Relaxed structures: CuNi

Films of CuNi with (110) faces were cut to different thicknesses. Each has the bulk's composition, and bare surfaces. Indices refer to the conventional cell of the ordered crystal (P4/mmm). On the cubic axes of the simpler crystal in which Cu and Ni aren't told apart, (110) is of the type {100}. The in-plane lattice was held at the bulk's, and all atoms relaxed.

The (110) surface of CuNi (P4/mmm), 12.2 Å film, relaxed in PBEsol:
14
Lattice="3.5484 0 0 0 3.4854 0 0 0 23.456" pbc="T T F"
Cu 0 1.743 6.501
Ni 1.774 0 6.58
Cu 0 0 8.246
Ni 1.774 1.743 8.234
Ni 1.774 0 9.986
Cu 0 1.743 9.988
Cu 0 0 11.728
Ni 1.774 1.743 11.728
Ni 1.774 0 13.47
Cu 0 1.743 13.468
Cu 0 0 15.21
Ni 1.774 1.743 15.222
Ni 1.774 0 16.876
Cu 0 1.743 16.955

The (110) surface of CuNi (P4/mmm), 15.7 Å film, relaxed in PBEsol:
18
Lattice="3.5484 0 0 0 3.4854 0 0 0 26.9414" pbc="T T F"
Cu 0 1.743 6.5
Ni 1.774 0 6.578
Cu 0 0 8.245
Ni 1.774 1.743 8.234
Ni 1.774 0 9.989
Cu 0 1.743 9.988
Cu 0 0 11.731
Ni 1.774 1.743 11.724
Ni 1.774 0 13.471
Cu 0 1.743 13.471
Cu 0 0 15.211
Ni 1.774 1.743 15.217
Ni 1.774 0 16.952
Cu 0 1.743 16.953
Cu 0 0 18.697
Ni 1.774 1.743 18.707
Ni 1.774 0 20.363
Cu 0 1.743 20.441
